Computed properties of Sr2Hg4CdIn (R-3m)

The starting structure is that of SrHg2In (Fm-3m), with half of the In replaced by Cd in one ordered arrangement.

Method
PBEsol: plane-wave DFT (VASP), gave the structure
PET-MAD-S 1.6: machine-learned potential, relaxed for itself

Computing times, on virtual CPUs of a shared server
Method | k-points | One run
PBEsol (VASP) | 8×8×8 | 3.4 min on 2 CPUs
PET-MAD-S 1.6 | n/a | under 1 s on 1 CPU
One run is the wall time to compute the 8-atom cell from scratch, at fixed geometry with those k-points, plus any analysis of its bands, orbitals and charges, which differs between methods.

The density of states is a broadened average over interpolated bands, and can be 20% or more from the value at the Fermi level itself. The k-mesh alone can make changes of about 3% in the density of states, so its trend here is hardly resolved.

Structure
The crystal is trigonal (R-3m). Its primitive cell in extended XYZ format, in Å:
8
Lattice="0 5.2209 0 -4.5214 2.6104 0 1.5071 -2.6104 8.5782" pbc="T T T"
Sr 0 0 6.446
Sr -3.014 5.221 2.132
Cd -1.507 2.61 4.289
In 0 0 0
Hg -1.507 2.61 7.468
Hg -1.507 2.61 1.11
Hg 0 0 3.27
Hg -3.014 5.221 5.308

Properties
Method | Formation energy (eV/atom) | Volume per atom (Å³) | Bulk modulus (GPa) | Density of states at E_F (states/eV per atom)
PBEsol | −0.450 | 25.31 | n/a | 0.43
PET-MAD-S 1.6 | −0.443 | 26.40 | 39 | n/a

It has no band gap in PBEsol.

Stability
At 0 K, PET-MAD-S 1.6 finds no imaginary vibration in a supercell of 32 atoms.